Relaxed structures: MgIn2VO6

One point defect at a time was put into MgIn2VO6: O vacancy (4-fold site); V vacancy; In vacancy (site 2 of 2). The perfect cell has 40 atoms. Its lattice was held, and the atoms relaxed.

MgIn2VO6 (R3), spin-polarized, relaxed in r2SCAN:
{"group": "R3", "cell": {"a": 5.271, "c": 13.943}, "sites": [["In", "3a", 0, 0, 0.2253], ["In", "3a", 0, 0, 0.7237], ["Mg", "3a", 0, 0, 0.0066], ["O", "9b", 0.0269, 0.7254, 0.6063], ["O", "9b", 0.0464, 0.3335, 0.1113], ["V", "3a", 0, 0, 0.5109]]}

MgIn2VO6 (R3), spin-polarized, relaxed in PBEsol:
{"group": "R3", "cell": {"a": 5.276, "c": 13.875}, "sites": [["In", "3a", 0, 0, 0.219], ["In", "3a", 0, 0, 0.7172], ["Mg", "3a", 0, 0, 0.9994], ["O", "9b", 0.0281, 0.7272, 0.5982], ["O", "9b", 0.0491, 0.3347, 0.1036], ["V", "3a", 0, 0, 0.5036]]}

A neutral O vacancy (4-fold site) in MgIn2VO6 (R3), 40-atom cell, spin-polarized, relaxed in r2SCAN:
39
Lattice="-5.2493 2.9986 4.7016 5.2932 3.0152 4.6413 -0.036 6.1231 -4.5998" pbc="T T T"
V 2.53 7.576 -2.272
O 1.022 4.373 -1.38
O -2.01 6.083 -1.393
O 1.073 7.792 -1.332
In -0.041 6.054 -0.627
Mg -2.641 4.578 0.066
Mg -5.269 9.094 0.104
O -1.053 1.422 0.961
O -0.851 4.771 0.995
O -3.769 5.955 1.03
O 1.57 5.952 0.995
O -0.623 7.434 0.976
O 4.59 7.464 0.954
O -3.489 9.368 1.048
O 1.746 9.443 0.978
In 0.385 3.029 1.102
In 2.613 7.679 1.649
In -2.595 7.558 1.675
V -2.51 1.637 2.318
V 0.084 5.975 2.337
O 3.645 2.842 3.164
O 3.716 6.262 3.229
O 1.058 7.394 3.23
O -1.907 9.074 3.224
O -1.62 2.787 3.282
O -4.594 4.525 3.277
O 0.662 4.592 3.258
O -1.642 6.287 3.273
O 1.005 10.858 3.258
In 2.696 4.522 4.026
In -2.616 4.556 3.981
In 0.081 9.113 3.994
Mg -2.53 7.692 4.616
Mg 0.008 3.026 4.666
O -1.182 4.483 5.585
O 2.025 5.923 5.628
O -0.818 7.811 5.649
In 0.04 6.018 6.337
V -0.023 9.07 6.956

A neutral O vacancy (4-fold site) in MgIn2VO6 (R3), 40-atom cell, spin-polarized, relaxed in PBEsol:
39
Lattice="-5.2539 3.0013 4.6789 5.2975 3.0179 4.6186 -0.0358 6.128 -4.577" pbc="T T T"
V 2.582 7.572 -2.243
O 1 4.351 -1.391
O -2.024 6.115 -1.38
O 1.091 7.8 -1.329
In -0.036 6.076 -0.638
Mg -2.619 4.556 0.053
Mg -5.277 9.113 0.112
O -1.072 1.419 0.983
O -0.847 4.8 1.009
O -3.75 5.936 1.018
O 1.554 5.934 0.989
O -0.604 7.457 0.973
O 4.608 7.462 0.963
O 1.765 9.446 0.981
In 0.382 3.028 1.132
O -3.495 9.395 1.062
In -2.588 7.561 1.609
In 2.615 7.655 1.642
V -2.522 1.613 2.299
V 0.06 5.99 2.317
O 3.645 2.83 3.136
O 0.658 4.579 3.236
O 3.673 6.296 3.221
O 1.035 7.374 3.219
O -1.924 9.081 3.21
O 1.013 10.877 3.244
O -1.63 2.776 3.275
O -4.638 4.563 3.29
O -1.633 6.296 3.251
In -2.62 4.547 3.942
In 2.694 4.547 3.975
In 0.095 9.116 3.972
Mg 0.026 3.04 4.621
Mg -2.538 7.679 4.599
O -1.183 4.489 5.565
O 2.034 5.927 5.631
O -0.828 7.84 5.627
In 0.042 6.042 6.28
V 0.012 9.101 6.926

A neutral V vacancy in MgIn2VO6 (R3), 40-atom cell, spin-polarized, relaxed in r2SCAN:
{"group": "R3", "cell": {"a": 10.543, "c": 13.943}, "sites": [["In", "3a", 0, 0, 0.2172], ["In", "3a", 0, 0, 0.6885], ["In", "9b", 0.0006, 0.4982, 0.7137], ["In", "9b", 0.0247, 0.5096, 0.2166], ["Mg", "3a", 0, 0, 0.9851], ["Mg", "9b", 0.0182, 0.5171, 0.9918], ["O", "9b", 0.0057, 0.317, 0.777], ["O", "9b", 0.0188, 0.8273, 0.7705], ["O", "9b", 0.0202, 0.1854, 0.9321], ["O", "9b", 0.0271, 0.8291, 0.4317], ["O", "9b", 0.03, 0.6945, 0.9266], ["O", "9b", 0.1603, 0.4728, 0.9328], ["O", "9b", 0.172, 0.1418, 0.1043], ["O", "9b", 0.1764, 0.0313, 0.6085], ["V", "9b", 0.0049, 0.5032, 0.4972]]}

A neutral V vacancy in MgIn2VO6 (R3), 40-atom cell, spin-polarized, relaxed in PBEsol:
{"group": "R3", "cell": {"a": 10.552, "c": 13.875}, "sites": [["In", "3a", 0, 0, 0.3112], ["In", "3a", 0, 0, 0.7807], ["In", "9b", 0.1648, 0.3339, 0.6185], ["In", "9b", 0.1764, 0.3572, 0.1163], ["Mg", "3a", 0, 0, 0.0138], ["Mg", "9b", 0.1674, 0.8164, 0.3401], ["O", "9b", 0.0024, 0.638, 0.407], ["O", "9b", 0.0206, 0.1949, 0.7345], ["O", "9b", 0.0232, 0.3517, 0.8909], ["O", "9b", 0.0312, 0.8596, 0.8961], ["O", "9b", 0.0317, 0.176, 0.3926], ["O", "9b", 0.16, 0.6853, 0.8971], ["O", "9b", 0.163, 0.6928, 0.2342], ["O", "9b", 0.1679, 0.4807, 0.7346], ["V", "9b", 0.1681, 0.8305, 0.8365]]}

A neutral In vacancy (site 2 of 2) in MgIn2VO6 (R3), 40-atom cell, spin-polarized, relaxed in r2SCAN:
{"group": "R3", "cell": {"a": 10.543, "c": 13.943}, "sites": [["In", "3a", 0, 0, 0.721], ["In", "9b", 0.1676, 0.8261, 0.5499], ["In", "9b", 0.1678, 0.8318, 0.0459], ["Mg", "3a", 0, 0, 0.0019], ["Mg", "9b", 0.1668, 0.8308, 0.3308], ["O", "9b", 0.002, 0.8107, 0.7723], ["O", "9b", 0.0027, 0.3105, 0.7688], ["O", "9b", 0.0221, 0.8558, 0.4353], ["O", "9b", 0.0293, 0.182, 0.9362], ["O", "9b", 0.0351, 0.6824, 0.9282], ["O", "9b", 0.1448, 0.4616, 0.9217], ["O", "9b", 0.1485, 0.0078, 0.5967], ["O", "9b", 0.1765, 0.147, 0.0967], ["V", "3a", 0, 0, 0.5036], ["V", "9b", 0.1737, 0.3595, 0.8366]]}

A neutral In vacancy (site 2 of 2) in MgIn2VO6 (R3), 40-atom cell, spin-polarized, relaxed in PBEsol:
{"group": "R3", "cell": {"a": 10.552, "c": 13.875}, "sites": [["In", "3a", 0, 0, 0.2777], ["In", "9b", 0.0021, 0.5011, 0.2869], ["In", "9b", 0.0094, 0.5081, 0.7818], ["Mg", "3a", 0, 0, 0.9973], ["Mg", "9b", 0.0041, 0.5024, 0.0023], ["O", "9b", 0.0059, 0.1464, 0.4036], ["O", "9b", 0.0151, 0.7023, 0.7384], ["O", "9b", 0.0159, 0.2057, 0.7449], ["O", "9b", 0.0257, 0.3569, 0.8987], ["O", "9b", 0.03, 0.8531, 0.904], ["O", "9b", 0.1428, 0.6676, 0.8947], ["O", "9b", 0.1634, 0.1421, 0.5641], ["O", "9b", 0.1819, 0.0311, 0.065], ["V", "3a", 0, 0, 0.4976], ["V", "9b", 0.0253, 0.5063, 0.4967]]}
